Relaxed structures: CaY3

Films of CaY3 with (11-20) faces were cut to different thicknesses. Each has the bulk's composition, and bare surfaces. The in-plane lattice was held at the bulk's, and all atoms relaxed.

CaY3 (P-6m2), relaxed in r2SCAN:
{"group": "P-6m2", "cell": {"a": 3.686, "c": 12.033}, "sites": [["Ca", "1a", 0, 0, 0], ["Y", "1b", 0, 0, 0.5], ["Y", "2h", "1/3", "2/3", 0.2662]]}

CaY3 (P-6m2), relaxed in PBEsol:
{"group": "P-6m2", "cell": {"a": 3.614, "c": 11.654}, "sites": [["Ca", "1a", 0, 0, 0], ["Y", "1b", 0, 0, 0.5], ["Y", "2h", "1/3", "2/3", 0.2634]]}

The (11-20) surface of CaY3 (P-6m2), 3.6 Å film, relaxed in r2SCAN:
8
Lattice="12.0323 0 0 0 6.3848 0 0 0 14.8073" pbc="T T F"
Ca 0 3.724 6.337
Y 6.016 3.726 6.418
Y 3.331 0.532 6.501
Y 8.702 0.532 6.501
Y 3.331 3.724 8.306
Y 8.702 3.724 8.306
Y 6.016 0.533 8.389
Ca 0 0.531 8.47

The (11-20) surface of CaY3 (P-6m2), 3.6 Å film, relaxed in PBEsol:
8
Lattice="11.6542 0 0 0 6.2602 0 0 0 14.8073" pbc="T T F"
Ca 0 3.651 6.33
Y 5.827 3.623 6.394
Y 3.236 0.536 6.494
Y 8.419 0.536 6.494
Y 3.236 3.667 8.314
Y 8.419 3.667 8.314
Y 5.827 0.493 8.414
Ca 0 0.521 8.478

The (11-20) surface of CaY3 (P-6m2), 5.4 Å film, relaxed in r2SCAN:
12
Lattice="12.0323 0 0 0 6.3848 0 0 0 16.6147" pbc="T T F"
Ca 0 3.753 6.297
Y 3.174 0.685 6.605
Y 8.858 0.685 6.605
Y 6.016 3.398 6.572
Y 6.016 0.09 8.307
Ca 0 0.569 8.307
Y 3.086 3.92 8.307
Y 8.947 3.92 8.307
Y 3.174 0.685 10.01
Y 8.858 0.685 10.01
Y 6.016 3.398 10.043
Ca 0 3.753 10.318

The (11-20) surface of CaY3 (P-6m2), 5.4 Å film, relaxed in PBEsol:
12
Lattice="11.6542 0 0 0 6.2602 0 0 0 16.6147" pbc="T T F"
Ca 0 3.572 6.338
Y 3.127 0.821 6.63
Y 8.528 0.821 6.63
Y 5.827 3.146 6.587
Ca 0 0.477 8.307
Y 3.017 3.951 8.307
Y 8.637 3.951 8.307
Y 5.827 6.203 8.307
Y 3.127 0.821 9.984
Y 8.528 0.821 9.984
Y 5.827 3.146 10.028
Ca 0 3.572 10.277

The (11-20) surface of CaY3 (P-6m2), 7.2 Å film, relaxed in r2SCAN:
16
Lattice="12.0323 0 0 0 6.3848 0 0 0 18.422" pbc="T T F"
Ca 0 3.494 6.244
Y 3.4 0.824 6.51
Y 8.632 0.824 6.51
Y 6.016 3.423 6.48
Ca 0 0.334 8.276
Y 3.162 4.07 8.365
Y 8.87 4.07 8.365
Y 6.016 6.373 8.448
Y 6.016 3.181 9.974
Y 3.162 0.877 10.057
Y 8.87 0.877 10.057
Ca 0 3.526 10.146
Y 6.016 0.231 11.942
Y 3.4 4.016 11.912
Y 8.632 4.016 11.912
Ca 0 0.302 12.178

The (11-20) surface of CaY3 (P-6m2), 7.2 Å film, relaxed in PBEsol:
16
Lattice="11.6542 0 0 0 6.2602 0 0 0 18.422" pbc="T T F"
Ca 0 3.407 6.271
Y 5.827 3.319 6.55
Y 3.241 0.832 6.571
Y 8.413 0.832 6.571
Ca 0 0.294 8.287
Y 3.042 4.022 8.386
Y 8.612 4.022 8.386
Y 5.827 6.224 8.455
Y 3.042 0.892 10.036
Y 8.612 0.892 10.036
Y 5.827 3.094 9.967
Ca 0 3.424 10.135
Y 5.827 0.189 11.872
Y 3.241 3.962 11.851
Y 8.413 3.962 11.851
Ca 0 0.277 12.151
